Monoclinic Ti2IrAl5 from first principles

Ti2IrAl5 was built from Ti2CoAl5 (C2/m; itself made from Al by substitution) by replacing Co by Ir.

How was it computed?
Structure relaxed by r2SCAN in our DFT code. Relaxed separately: the hybrid HSE06 (our DFT code) and PBEsol (our DFT code).

Computing times, on virtual CPUs of a shared AMD EPYC server
Method | k-points | One run
r2SCAN (our DFT code) | 9×9×9 | 1.7 min on 1 CPU
PBEsol (our DFT code) | 9×9×9 | 52 s on 1 CPU
LAK (VASP) | 9×9×9 | not given
TM (VASP) | 9×9×9 | not given
HSE06 (our DFT code) | 7×7×7 | 52 s on 4 CPUs
HISS (our DFT code) | 7×7×7 | 54 s on 4 CPUs
One run is the wall time to compute the 8-atom cell from scratch, at fixed geometry with those k-points, plus any analysis of its bands, orbitals and charges, which differs between methods.

HSE06 tends to make a metal's bands too wide and its moments too large, so a GGA is often nearer to measurement. The density of states is a broadened average over interpolated bands, and can be 20% or more from the value at the Fermi level itself.

Where are the atoms?
The crystal is monoclinic (C2/m). Its primitive cell in extended XYZ format, in Å:
8
Lattice="4.8162 -2.8141 0.039 4.8162 2.8141 0.039 -3.1741 0 4.4891" pbc="T T T"
Al 0 0 0
Al 2.408 -1.407 0.02
Al 4.816 0 0.039
Al 2.408 1.407 0.02
Al 3.229 0 2.284
Ti 0.821 -1.407 2.264
Ti 0.821 1.407 2.264
Ir -1.587 0 2.245

What is known of its stability?
At 0 K, PBEsol finds a vibration that is very soft or unstable.

What does the calculation predict?
Formation energy (eV/atom): r2SCAN gives −0.455, HSE06 gives −0.476, PBEsol gives −0.410
Volume per atom (Å³): r2SCAN gives 15.30, HSE06 gives 15.28, PBEsol gives 15.19
Bulk modulus (GPa): r2SCAN gives 140, HSE06 gives 141, PBEsol gives 136
Density of states at E_F (states/eV per atom): r2SCAN gives 0.48, HSE06 gives 0.34, PBEsol gives 0.54
Shear modulus (GPa): r2SCAN gives 72, HSE06 gives 74, PBEsol gives 67
Debye temperature from elasticity (K): r2SCAN gives 474, HSE06 gives 481, PBEsol gives 457

It has no band gap in r2SCAN. It has none in HSE06 or HISS either.